Relaxed structures: TaRuRhNi

In TaRuRhNi, one Ru atom in 8 was replaced by Fe, Ag or Pt. All runs used one cell of 32 atoms, in which the atoms and the lattice relaxed.

TaRuRhNi (Pmmm), relaxed in PBEsol:
{"group": "Pmmm", "cell": {"a": 3.676, "b": 3.798, "c": 3.874}, "sites": [["Ni", "1g", 0, 0.5, 0.5], ["Rh", "1d", 0.5, 0, 0.5], ["Ru", "1f", 0.5, 0.5, 0], ["Ta", "1a", 0, 0, 0]]}

TaRuRhNi (Pmmm), relaxed in HSE06:
{"group": "Pmmm", "cell": {"a": 3.637, "b": 3.809, "c": 3.916}, "sites": [["Ni", "1g", 0, 0.5, 0.5], ["Rh", "1d", 0.5, 0, 0.5], ["Ru", "1f", 0.5, 0.5, 0], ["Ta", "1a", 0, 0, 0]]}

Fe substituting for Ru in TaRuRhNi (Pmmm), 1 in 8, spin-polarized, relaxed in r2SCAN:
{"group": "Fmmm", "cell": {"a": 7.762, "b": 14.732, "c": 15.297}, "sites": [["Fe", "4a", 0, 0, 0], ["Ni", "16k", 0.25, 0.1249, 0.25], ["Ni", "16o", 0.249, 0.1253, 0], ["Rh", "16j", 0.25, 0.25, 0.1247], ["Rh", "16n", 0.2453, 0, 0.1235], ["Ru", "4b", 0, 0, 0.5], ["Ru", "8c", 0, 0.25, 0.25], ["Ru", "8h", 0, 0.2482, 0], ["Ru", "8i", 0, 0, 0.2514], ["Ta", "16m", 0, 0.1249, 0.3753], ["Ta", "16m", 0, 0.1258, 0.127]]}

Fe substituting for Ru in TaRuRhNi (Pmmm), 1 in 8, spin-polarized, relaxed in PBEsol:
{"group": "Fmmm", "cell": {"a": 7.715, "b": 14.727, "c": 15.16}, "sites": [["Fe", "4a", 0, 0, 0], ["Ni", "16k", 0.25, 0.1248, 0.25], ["Ni", "16o", 0.2485, 0.1251, 0], ["Rh", "16j", 0.25, 0.25, 0.1248], ["Rh", "16n", 0.2452, 0, 0.1232], ["Ru", "4b", 0, 0, 0.5], ["Ru", "8c", 0, 0.25, 0.25], ["Ru", "8h", 0, 0.2494, 0], ["Ru", "8i", 0, 0, 0.2511], ["Ta", "16m", 0, 0.1247, 0.3751], ["Ta", "16m", 0, 0.1251, 0.1254]]}

Ag substituting for Ru in TaRuRhNi (Pmmm), 1 in 8, relaxed in r2SCAN:
{"group": "Fmmm", "cell": {"a": 7.782, "b": 14.75, "c": 15.374}, "sites": [["Ag", "4b", 0, 0, 0.5], ["Ni", "16k", 0.25, 0.1254, 0.25], ["Ni", "16o", 0.2463, 0.1267, 0], ["Rh", "16j", 0.25, 0.25, 0.1248], ["Rh", "16n", 0.2498, 0, 0.1256], ["Ru", "4a", 0, 0, 0], ["Ru", "8c", 0, 0.25, 0.25], ["Ru", "8h", 0, 0.2473, 0.5], ["Ru", "8i", 0, 0, 0.2492], ["Ta", "16m", 0, 0.1253, 0.1242], ["Ta", "16m", 0, 0.1277, 0.3703]]}

Ag substituting for Ru in TaRuRhNi (Pmmm), 1 in 8, relaxed in PBEsol:
{"group": "Fmmm", "cell": {"a": 7.719, "b": 14.772, "c": 15.277}, "sites": [["Ag", "4a", 0, 0, 0], ["Ni", "16k", 0.25, 0.1254, 0.25], ["Ni", "16o", 0.2466, 0.1266, 0.5], ["Rh", "16j", 0.25, 0.25, 0.1248], ["Rh", "16n", 0.2493, 0, 0.3743], ["Ru", "4b", 0, 0, 0.5], ["Ru", "8c", 0, 0.25, 0.25], ["Ru", "8h", 0, 0.2477, 0], ["Ru", "8i", 0, 0, 0.2507], ["Ta", "16m", 0, 0.1253, 0.3757], ["Ta", "16m", 0, 0.1275, 0.1295]]}

Pt substituting for Ru in TaRuRhNi (Pmmm), 1 in 8, relaxed in r2SCAN:
{"group": "Fmmm", "cell": {"a": 7.795, "b": 14.709, "c": 15.345}, "sites": [["Ni", "16k", 0.25, 0.1253, 0.25], ["Ni", "16o", 0.2491, 0.1254, 0.5], ["Pt", "4a", 0, 0, 0], ["Rh", "16j", 0.25, 0.25, 0.1249], ["Rh", "16n", 0.2495, 0, 0.3747], ["Ru", "4b", 0, 0, 0.5], ["Ru", "8c", 0, 0.25, 0.25], ["Ru", "8h", 0, 0.2498, 0.5], ["Ru", "8i", 0, 0, 0.2506], ["Ta", "16m", 0, 0.1251, 0.3751], ["Ta", "16m", 0, 0.1266, 0.1274]]}

Pt substituting for Ru in TaRuRhNi (Pmmm), 1 in 8, relaxed in PBEsol:
{"group": "Fmmm", "cell": {"a": 7.733, "b": 14.728, "c": 15.254}, "sites": [["Ni", "16k", 0.25, 0.1253, 0.25], ["Ni", "16o", 0.2491, 0.1254, 0.5], ["Pt", "4a", 0, 0, 0], ["Rh", "16j", 0.25, 0.25, 0.1249], ["Rh", "16n", 0.2493, 0, 0.3745], ["Ru", "4b", 0, 0, 0.5], ["Ru", "8c", 0, 0.25, 0.25], ["Ru", "8h", 0, 0.2499, 0.5], ["Ru", "8i", 0, 0, 0.2505], ["Ta", "16m", 0, 0.1251, 0.3751], ["Ta", "16m", 0, 0.1265, 0.1273]]}

Pt substituting for Ru in TaRuRhNi (Pmmm), 1 in 8, relaxed in HSE06:
{"group": "Fmmm", "cell": {"a": 7.809, "b": 14.577, "c": 15.311}, "sites": [["Ni", "16k", 0.25, 0.1255, 0.25], ["Ni", "16o", 0.2472, 0.1255, 0.5], ["Pt", "4a", 0, 0, 0], ["Rh", "16j", 0.25, 0.25, 0.1248], ["Rh", "16n", 0.25, 0, 0.3751], ["Ru", "4b", 0, 0, 0.5], ["Ru", "8c", 0, 0.25, 0.25], ["Ru", "8h", 0, 0.25, 0], ["Ru", "8i", 0, 0, 0.2509], ["Ta", "16m", 0, 0.1252, 0.375], ["Ta", "16m", 0, 0.1267, 0.1275]]}
